Relaxed structures: Sr2NbN3

In Sr2NbN3, one N atom in 12 (site 3 of 4) was replaced by Si or P. All runs used one cell of 24 atoms, in which the atoms and the lattice relaxed.

Sr2NbN3 (C2/c), relaxed in r2SCAN+D3(BJ):
{"group": "C2/c", "cell": {"a": 5.983, "b": 11.188, "c": 12.51, "beta": 92.69}, "sites": [["N", "4e", 0, 0.0013, 0.75], ["N", "4e", 0, 0.4099, 0.75], ["N", "8f", 0.1662, 0.3376, 0.3744], ["N", "8f", 0.2101, 0.093, 0.0396], ["Nb", "8f", 0.2327, 0.499, 0.3369], ["Sr", "8f", 0.2312, 0.1159, 0.4227], ["Sr", "8f", 0.2394, 0.2022, 0.857]]}

Si substituting for N (site 3 of 4) in Sr2NbN3 (C2/c), 1 in 12, spin-polarized, relaxed in HSE06:
24
Lattice="6.1146 0.0945 -0.0441 3.1455 5.742 -0.0846 -0.6878 -0.1492 12.8063" pbc="T T T"
N 1.262 1.075 0.586
Sr 4.861 1.481 0.917
N 5.255 4.059 1.347
Sr 7.785 3.548 1.504
Nb 1.685 0.029 2.099
N 3.149 1.192 2.947
N 3.178 5.648 3.184
Nb 4.389 0.244 4.111
Si 6.678 3.723 4.514
Sr 3.761 3.341 4.566
Sr 1.321 0.833 5.543
N 4.328 1.012 5.8
N 3.893 4.556 7.029
Sr 7.418 4.365 7.422
N 1.594 1.669 8.043
Sr 4.223 2.206 8.113
Nb 4.245 5.653 8.52
N 5.522 0.09 9.58
N 5.642 4.711 9.595
Nb 3.88 0.011 10.706
Sr 0.946 2.23 10.981
N 3.437 1.782 11.244
Sr 3.869 4.373 11.763
N 7.404 4.673 12.102

Si substituting for N (site 3 of 4) in Sr2NbN3 (C2/c), 1 in 12, spin-polarized, relaxed in PBEsol:
24
Lattice="6.0698 0.1043 -0.1002 3.1332 5.684 -0.0965 -0.8021 -0.1124 12.6653" pbc="T T T"
N 1.285 1.012 0.567
Sr 4.875 1.438 0.896
N 5.304 3.961 1.312
Sr 1.777 3.363 1.537
Nb 4.837 5.671 2.015
N 3.099 1.287 2.899
N 3.14 5.569 3.117
Nb 4.318 0.28 4.029
Si 6.467 3.736 4.234
Sr 3.622 3.328 4.576
Sr 1.27 0.884 5.439
N 4.204 1.013 5.758
N 3.774 4.55 6.884
Sr 7.237 4.398 7.229
N 1.513 1.718 7.914
Sr 4.09 2.245 8.045
Nb 0.995 -0.043 8.486
N 5.379 0.149 9.41
N 5.503 4.64 9.444
Nb 3.744 0.045 10.538
Sr 0.827 2.247 10.851
N 3.295 1.819 11.101
Sr 3.767 4.358 11.613
N 7.287 4.656 11.925

Si substituting for N (site 3 of 4) in Sr2NbN3 (C2/c), 1 in 12, spin-polarized, relaxed in r2SCAN:
24
Lattice="6.1224 0.0937 -0.0546 3.1488 5.7466 -0.0886 -0.7107 -0.1461 12.814" pbc="T T T"
N 1.268 1.069 0.571
Sr 4.868 1.476 0.915
N 5.272 4.044 1.337
Sr 7.819 3.539 1.5
Nb 1.689 0.022 2.1
N 3.141 1.214 2.949
N 3.176 5.647 3.176
Nb 4.385 0.246 4.112
Si 6.668 3.731 4.485
Sr 3.754 3.346 4.579
Sr 1.32 0.844 5.535
N 4.318 1.013 5.818
N 3.879 4.563 7.012
Sr 7.4 4.379 7.406
N 1.585 1.684 8.043
Sr 4.211 2.221 8.134
Nb 4.234 5.66 8.515
N 5.512 0.094 9.577
N 5.63 4.692 9.587
Nb 3.863 0.011 10.702
Sr 0.914 2.237 10.981
N 3.417 1.795 11.239
Sr 3.859 4.375 11.756
N 7.394 4.679 12.107

Si substituting for N (site 3 of 4) in Sr2NbN3 (C2/c), 1 in 12, spin-polarized, relaxed in r2SCAN+D3(BJ):
24
Lattice="6.087 0.0925 -0.0742 3.1302 5.7113 -0.094 -0.7484 -0.1355 12.7404" pbc="T T T"
N 1.274 1.048 0.556
Sr 4.848 1.459 0.904
N 5.262 4.001 1.321
Sr 7.816 3.501 1.477
Nb 1.685 0.009 2.091
N 3.108 1.243 2.931
N 3.142 5.606 3.139
Nb 4.344 0.257 4.077
Si 6.574 3.72 4.394
Sr 3.69 3.333 4.576
Sr 1.3 0.858 5.488
N 4.269 1.006 5.792
N 3.827 4.543 6.946
Sr 7.309 4.367 7.325
N 1.55 1.693 7.986
Sr 4.16 2.226 8.102
Nb 4.178 5.636 8.449
N 5.447 0.102 9.5
N 5.562 4.643 9.511
Nb 3.804 0.015 10.624
Sr 0.858 2.233 10.914
N 3.361 1.799 11.155
Sr 3.812 4.353 11.677
N 7.318 4.656 12.024

P substituting for N (site 3 of 4) in Sr2NbN3 (C2/c), 1 in 12, relaxed in HSE06:
24
Lattice="6.074 0.0761 0.0286 3.1075 5.781 -0.0523 -0.5309 -0.157 12.7856" pbc="T T T"
N 1.217 1.132 0.609
Sr 4.731 1.481 0.917
N 5.018 4.056 1.424
Sr 7.538 3.605 1.605
Nb 1.652 0.044 2.093
N 3.257 0.908 2.962
N 0.189 -0.017 3.446
Nb 4.478 0.127 4.253
Sr 4.072 3.366 4.493
P 7.02 3.642 4.631
Sr 1.471 0.912 5.569
N 4.335 1.085 5.839
N 4.021 4.613 7.018
Sr 7.45 4.366 7.481
N 1.646 1.699 8.104
Sr 4.269 2.233 8.148
Nb 4.294 5.686 8.541
N 5.555 0.012 9.609
N 5.652 4.736 9.651
Nb 3.92 -0.004 10.722
Sr 1.022 2.254 10.949
N 3.516 1.793 11.225
Sr 3.885 4.388 11.776
N 7.385 4.72 12.179

P substituting for N (site 3 of 4) in Sr2NbN3 (C2/c), 1 in 12, relaxed in PBEsol:
24
Lattice="6.0273 0.0791 -0.0042 3.0875 5.7195 -0.0597 -0.5957 -0.136 12.6751" pbc="T T T"
N 1.212 1.093 0.558
Sr 4.717 1.449 0.917
N 5.071 3.992 1.362
Sr 7.561 3.516 1.587
Nb 1.645 0.027 2.065
N 3.138 1.067 2.966
N 3.182 5.665 3.261
Nb 4.369 0.153 4.176
Sr 3.943 3.334 4.483
P 6.836 3.638 4.561
Sr 1.358 0.915 5.488
N 4.348 1.084 5.795
N 3.919 4.572 6.922
Sr 7.358 4.355 7.378
N 1.643 1.706 7.983
Sr 4.213 2.238 8.083
Nb 4.242 5.642 8.45
N 5.489 0.067 9.511
N 5.589 4.629 9.528
Nb 3.842 0.011 10.609
Sr 0.935 2.249 10.863
N 3.408 1.802 11.134
Sr 3.822 4.35 11.648
N 7.301 4.678 12.065

P substituting for N (site 3 of 4) in Sr2NbN3 (C2/c), 1 in 12, relaxed in r2SCAN:
24
Lattice="6.0784 0.076 0.0167 3.1097 5.7813 -0.0541 -0.5566 -0.1472 12.7931" pbc="T T T"
N 1.222 1.122 0.584
Sr 4.738 1.474 0.922
N 5.046 4.043 1.415
Sr 7.578 3.582 1.607
Nb 1.651 0.039 2.087
N 3.217 0.973 2.981
N 0.151 -0.024 3.409
Nb 4.451 0.137 4.244
Sr 4.043 3.367 4.501
P 6.981 3.658 4.627
Sr 1.44 0.919 5.558
N 4.352 1.088 5.85
N 3.999 4.616 7.007
Sr 7.438 4.379 7.474
N 1.645 1.712 8.095
Sr 4.266 2.247 8.162
Nb 4.289 5.692 8.539
N 5.554 0.027 9.613
N 5.651 4.715 9.64
Nb 3.908 0.001 10.722
Sr 0.989 2.264 10.953
N 3.496 1.809 11.226
Sr 3.88 4.391 11.772
N 7.374 4.725 12.189

P substituting for N (site 3 of 4) in Sr2NbN3 (C2/c), 1 in 12, relaxed in r2SCAN+D3(BJ):
24
Lattice="6.0396 0.0742 0.0002 3.0888 5.7445 -0.0585 -0.5876 -0.138 12.7261" pbc="T T T"
N 1.223 1.104 0.557
Sr 4.713 1.458 0.919
N 5.038 4.008 1.393
Sr 7.574 3.537 1.596
Nb 1.639 0.033 2.068
N 3.153 1.039 2.98
N 0.106 -0.033 3.347
Nb 4.389 0.15 4.205
Sr 3.971 3.349 4.486
P 6.878 3.649 4.582
Sr 1.386 0.922 5.515
N 4.343 1.083 5.822
N 3.946 4.588 6.951
Sr 7.364 4.36 7.413
N 1.625 1.711 8.037
Sr 4.231 2.244 8.127
Nb 4.246 5.66 8.481
N 5.505 0.039 9.554
N 5.599 4.658 9.57
Nb 3.86 0.002 10.658
Sr 0.937 2.255 10.895
N 3.444 1.807 11.157
Sr 3.841 4.363 11.697
N 7.3 4.694 12.12
